Relaxed structures: GeSb2S2Te2

In GeSb2S2Te2, every Sb atom was replaced by Sc, As or Bi. Each began in the structure of GeSb2S2Te2, and the atoms and the lattice relaxed within its symmetry.

GeSc2S2Te2 (R3m), relaxed in rVV10:
{"group": "R3m", "cell": {"a": 3.953, "c": 40.779}, "sites": [["Ge", "3a", 0, 0, 0.4321], ["S", "3a", 0, 0, 0.1276], ["S", "3a", 0, 0, 0.7006], ["Sc", "3a", 0, 0, 0.0065], ["Sc", "3a", 0, 0, 0.5747], ["Te", "3a", 0, 0, 0.2909], ["Te", "3a", 0, 0, 0.8677]]}

GeAs2S2Te2 (R3m), relaxed in rVV10:
{"group": "R3m", "cell": {"a": 3.98, "c": 37.999}, "sites": [["As", "3a", 0, 0, 0.0085], ["As", "3a", 0, 0, 0.5695], ["Ge", "3a", 0, 0, 0.4289], ["S", "3a", 0, 0, 0.128], ["S", "3a", 0, 0, 0.7109], ["Te", "3a", 0, 0, 0.2943], ["Te", "3a", 0, 0, 0.8599]]}

GeBi2S2Te2 (R3m), relaxed in rVV10:
{"group": "R3m", "cell": {"a": 4.22, "c": 39.912}, "sites": [["Bi", "3a", 0, 0, 0.4329], ["Bi", "3a", 0, 0, 0.9884], ["Ge", "3a", 0, 0, 0.5677], ["S", "3a", 0, 0, 0.2848], ["S", "3a", 0, 0, 0.8741], ["Te", "3a", 0, 0, 0.1454], ["Te", "3a", 0, 0, 0.7068]]}

GeAs2S2Te2 (R3m), held on the lattice of GeSb2S2Te2, relaxed in rVV10:
{"group": "R3m", "cell": {"a": 4.147, "c": 39.4}, "sites": [["As", "3a", 0, 0, 0.0071], ["As", "3a", 0, 0, 0.5726], ["Ge", "3a", 0, 0, 0.4299], ["S", "3a", 0, 0, 0.1256], ["S", "3a", 0, 0, 0.7059], ["Te", "3a", 0, 0, 0.2938], ["Te", "3a", 0, 0, 0.8651]]}
